Relaxed structures: CrCS

One point defect at a time was put into CrCS: C vacancy; Cr vacancy. The perfect cell has 24 atoms. Its lattice was held, and the atoms relaxed.

A neutral C vacancy in CrCS (Pmn21), 24-atom cell, relaxed in PBEsol (VASP):
23
Lattice="0 5.2224 4.2726 0 -5.2224 4.2726 5.7777 0 4.2726" pbc="T T T"
C 1.444 -1.582 2.775
S 0.02 -4.316 3.609
S 0.01 0.657 3.569
S 2.879 0.657 3.569
Cr 2.987 -1.784 3.943
C 0.049 1.641 4.972
C 2.84 1.641 4.972
C 2.893 -3.385 5.066
S 4.211 -0.734 5.622
S 1.444 4.585 5.6
Cr 4.461 -3.498 6.334
Cr 4.206 1.724 6.334
Cr 1.444 -3.497 6.369
Cr 1.444 1.855 6.415
S 1.444 -1.343 6.819
C 4.225 -1.68 7.049
C 4.442 3.542 7.049
S 2.869 0.907 7.882
Cr 5.679 -1.784 8.215
Cr 2.895 -1.74 8.495
Cr 5.772 3.482 8.495
C 5.774 -3.385 9.338
S 4.456 -0.734 9.894

A neutral Cr vacancy in CrCS (Pmn21), 24-atom cell, spin-polarized, relaxed in PBEsol (VASP):
23
Lattice="0 5.2224 4.2726 0 -5.2224 4.2726 5.7777 0 4.2726" pbc="T T T"
C 1.793 -1.8 2.802
S 0 0.774 3.501
S 0 -4.234 3.588
S 2.91 0.692 3.553
Cr 2.993 -1.728 4.295
Cr 0 3.49 4.376
C 2.926 1.655 4.949
C 0 1.668 4.962
C 0 -3.573 5.144
S 1.354 -0.823 5.706
S 4.329 -0.709 5.817
S 1.449 4.514 5.817
Cr 4.332 -3.472 6.285
Cr 1.512 -3.419 6.321
Cr 1.445 1.75 6.285
Cr 4.265 1.803 6.321
C 3.985 -1.8 7.075
C 1.345 -1.64 7.193
C 4.432 3.583 7.193
S 2.868 0.692 7.825
Cr 2.785 -1.728 8.567
C 2.852 1.655 9.222
S 4.424 -0.823 9.978
